Relaxed structures: ZrTi3O8

In ZrTi3O8, one Ti atom in 9 (site 1 of 2) was replaced by Nb or Hf. All runs used one cell of 36 atoms, in which the atoms and the lattice relaxed.

ZrTi3O8 (C222), relaxed in PBE (Quantum ESPRESSO):
{"group": "C222", "cell": {"a": 5.447, "b": 10.014, "c": 5.455}, "sites": [["O", "4g", 0, 0.2877, 0], ["O", "4h", 0, 0.2082, 0.5], ["O", "8l", 0.2422, 0.0503, 0.7397], ["Ti", "2d", 0, 0, 0.5], ["Ti", "4k", 0.25, 0.25, 0.7445], ["Zr", "2b", 0, 0.5, 0]]}

Nb substituting for Ti (site 1 of 2) in ZrTi3O8 (C222), 1 in 9, spin-polarized, relaxed in PBE (Quantum ESPRESSO):
36
Lattice="5.479 0.0014 -5.4869 -2.7405 -5.0084 -5.4866 -2.7371 5.0057 -5.4858" pbc="T T T"
Nb 1.363 -2.506 -12.383
O 1.412 -0.466 -12.395
O -1.416 0.501 -12.408
O 2.73 -2.904 -10.985
O 0.001 -2.1 -10.977
Zr -0.022 0.05 -10.962
O 0.001 2.136 -10.964
Ti -1.366 -2.503 -9.561
Ti 1.345 2.506 -9.591
O -1.416 -0.48 -9.541
O -4.073 0.495 -9.546
O 1.413 0.485 -9.543
O 1.328 4.503 -9.549
Ti 2.717 -0.075 -8.253
O -0.005 -2.906 -8.236
O -2.739 -2.079 -8.233
O 2.729 -2.077 -8.247
Ti -2.715 0.075 -8.24
O -2.73 2.072 -8.236
O 2.736 2.079 -8.229
O 0.008 2.93 -8.225
Ti 0.001 4.988 -8.23
Ti 1.329 -2.503 -6.906
O 1.406 -0.505 -6.907
O -1.399 0.504 -6.9
O 4.065 0.463 -6.912
Ti -1.327 2.501 -6.855
O -1.321 4.506 -6.908
O -0.012 -2.135 -5.492
Zr 0.008 -0.005 -5.478
O 0.014 2.131 -5.484
O -2.729 2.866 -5.478
Zr -2.722 4.959 -5.472
Ti -1.34 -2.51 -4.079
O -1.4 -0.508 -4.061
O 1.417 0.507 -4.057

Hf substituting for Ti (site 1 of 2) in ZrTi3O8 (C222), 1 in 9, relaxed in PBE (Quantum ESPRESSO):
36
Lattice="5.4821 0.0079 -5.4898 -2.7406 -5.0462 -5.482 -2.7284 5.0422 -5.4844" pbc="T T T"
Hf 1.372 -2.519 -12.361
O 1.419 -0.411 -12.387
O -1.426 0.529 -12.417
Zr -0.031 0.059 -10.966
O -0.002 2.161 -10.976
O -0.053 -2.071 -10.934
O 2.747 2.887 -10.95
Zr 2.767 4.998 -10.943
Ti -1.37 -2.485 -9.564
O 1.402 0.482 -9.563
Ti 1.397 2.503 -9.633
O -1.407 -0.449 -9.531
O -4.035 0.494 -9.535
O 1.342 4.512 -9.524
O -2.693 -2.032 -8.262
O 2.694 2.027 -8.271
O -0.005 -2.928 -8.233
O 2.727 -2.106 -8.233
Ti 2.722 -0.032 -8.242
Ti -2.719 0.053 -8.213
O -2.72 2.101 -8.216
O -0.002 2.945 -8.227
Ti 0.002 5.035 -8.227
Ti 1.385 -2.504 -6.963
O 1.387 -0.517 -6.921
O 4.064 0.412 -6.899
O -1.377 0.528 -6.897
Ti -1.291 2.517 -6.914
O -1.307 4.522 -6.898
O -0.006 -2.134 -5.462
Zr 0.006 -0.001 -5.462
O 0.012 2.14 -5.477
O -2.696 -2.97 -5.432
Ti -1.305 -2.537 -4.116
O -1.421 -0.53 -4.061
O 1.416 0.529 -4.048
